Relaxed structures: BiSCl

One point defect at a time was put into BiSCl: Cl vacancy; Cl interstitial; Bi interstitial. The perfect cell has 24 atoms. Its lattice was held, and the atoms relaxed.

BiSCl (Pnma), relaxed in PBE+D3(BJ) (VASP):
{"group": "Pnma", "cell": {"a": 7.78, "b": 3.987, "c": 9.779}, "sites": [["Bi", "4c", 0.1437, 0.25, 0.8651], ["Cl", "4c", 0.0158, 0.25, 0.3125], ["S", "4c", 0.1784, 0.75, 0.0518]]}

A neutral Cl vacancy in BiSCl (Pnma), 24-atom cell, spin-polarized, relaxed in PBE+D3(BJ) (VASP):
23
Lattice="0 -7.9739 0 7.7805 -3.987 0 0 3.987 9.7789" pbc="T T T"
S 6.405 -10.964 0.423
S 6.366 -6.977 0.57
Bi 1.103 -6.977 1.259
Bi 1.112 -2.99 1.344
Cl 3.749 -8.945 1.846
Cl 3.749 -5.01 1.846
Cl 7.631 -8.976 3.048
Cl 7.631 -4.978 3.048
Bi 5.004 -2.99 3.509
Bi 4.998 -6.977 3.583
S 2.511 -2.99 4.384
S 2.463 -6.977 4.456
S 5.312 -4.943 5.383
S 5.312 -1.037 5.383
Bi 2.823 -4.949 6.227
Bi 2.823 -1.031 6.227
Cl 0.129 -2.99 6.752
Cl 4.044 0.997 7.912
Cl 4.01 -2.99 8.025
Bi 6.649 -4.888 8.456
Bi 6.649 -1.092 8.456
S 1.384 -0.934 9.243
S 1.384 2.928 9.243

A neutral Cl interstitial in BiSCl (Pnma), 24-atom cell, spin-polarized, relaxed in PBE+D3(BJ) (VASP):
25
Lattice="0 -7.9739 0 7.7805 -3.987 0 0 3.987 9.7789" pbc="T T T"
S 6.426 -10.779 0.534
S 6.426 -7.162 0.534
Bi 1.173 -6.904 1.27
Bi 1.173 -3.064 1.27
Cl 3.802 -4.984 1.78
Cl 3.753 -8.971 1.906
Cl 7.365 -4.984 2.489
Cl 0.001 -4.984 3.146
Bi 5.063 -6.997 3.586
Bi 5.063 -2.97 3.586
S 2.574 -6.954 4.411
S 2.574 -3.014 4.411
Cl 0.317 -0.997 5.149
S 5.233 -4.984 5.417
S 5.372 -0.997 5.376
Bi 2.812 -0.997 6.203
Bi 2.719 -4.984 6.283
Cl 0.071 -3.292 6.948
Cl 0.071 1.299 6.948
Cl 4.045 -3.063 7.989
Cl 4.045 1.07 7.989
Bi 6.672 -4.984 8.374
Bi 6.542 -0.997 8.641
S 1.438 -0.997 9.164
S 1.342 2.99 9.338

A neutral Bi interstitial in BiSCl (Pnma), 24-atom cell, relaxed in PBE+D3(BJ) (VASP):
25
Lattice="0 -7.9739 0 7.7805 -3.987 0 0 3.987 9.7789" pbc="T T T"
S 6.387 -7.057 0.518
S 6.355 -3.069 0.622
Bi 1.125 -3.071 1.119
Bi 1.146 -7.058 1.395
Cl 3.812 -8.534 1.703
Cl 3.818 -5.566 1.717
Bi 4.147 -3.064 2.497
Cl 7.707 -8.86 3.094
Cl 7.705 -5.257 3.094
Bi 5.156 -7.058 3.821
S 2.552 -7.06 4.526
S 2.376 -3.071 4.525
Bi 6.489 -3.071 4.46
S 5.27 -5.135 5.659
S 5.272 -1.009 5.661
Bi 2.709 -5.024 6.315
Bi 2.71 -1.121 6.318
Cl 0.08 -3.07 6.803
Cl 0.263 0.919 7.028
Cl 4.009 -3.072 8.068
Cl 3.919 0.916 8.175
Bi 6.512 -5.101 8.527
Bi 6.511 -1.037 8.528
S 1.308 -1.196 9.286
S 1.306 3.03 9.286
